Relaxed structures: CoPd

Films of CoPd with (11-20) faces were cut to different thicknesses. Each has the bulk's composition, and bare surfaces. The in-plane lattice was held at the bulk's, and all atoms relaxed.

The (11-20) surface of CoPd (P-6m2), 4.0 Å film, spin-polarized, relaxed in PBEsol:
6
Lattice="4.1908 0 0 0 4.5965 0 0 0 15.6522" pbc="T T F"
Pd 2.095 3.903 6.456
Co 0 0.657 6.751
Pd 2.095 1.636 7.826
Co 0 3.034 7.826
Co 0 0.657 8.902
Pd 2.095 3.903 9.196

The (11-20) surface of CoPd (P-6m2), 5.3 Å film, spin-polarized, relaxed in PBEsol:
8
Lattice="4.1908 0 0 0 4.5965 0 0 0 16.9783" pbc="T T F"
Pd 2.095 3.9 6.435
Co 0 0.632 6.888
Pd 2.095 1.608 7.785
Co 0 3.052 7.8
Co 0 0.754 9.178
Pd 2.095 3.907 9.193
Co 0 2.93 10.09
Pd 2.095 1.602 10.544

The (11-20) surface of CoPd (P-6m2), 6.6 Å film, spin-polarized, relaxed in PBEsol:
10
Lattice="4.1908 0 0 0 4.5965 0 0 0 18.3044" pbc="T T F"
Pd 2.095 3.874 6.431
Co 0 0.61 6.872
Pd 2.095 1.597 7.751
Co 0 3.056 7.892
Co 0 0.824 9.152
Pd 2.095 3.883 9.152
Co 0 3.056 10.412
Pd 2.095 1.597 10.554
Co 0 0.61 11.433
Pd 2.095 3.874 11.873

The (11-20) surface of CoPd (P-6m2), 8.0 Å film, spin-polarized, relaxed in PBEsol:
12
Lattice="4.1908 0 0 0 4.5965 0 0 0 19.6305" pbc="T T F"
Pd 2.095 3.871 6.388
Co 0 0.587 6.942
Pd 2.095 1.595 7.76
Co 0 3.038 7.875
Pd 2.095 3.884 9.104
Co 0 0.813 9.241
Co 0 3.112 10.39
Pd 2.095 1.586 10.527
Co 0 0.74 11.756
Pd 2.095 3.893 11.87
Co 0 2.886 12.689
Pd 2.095 1.573 13.242
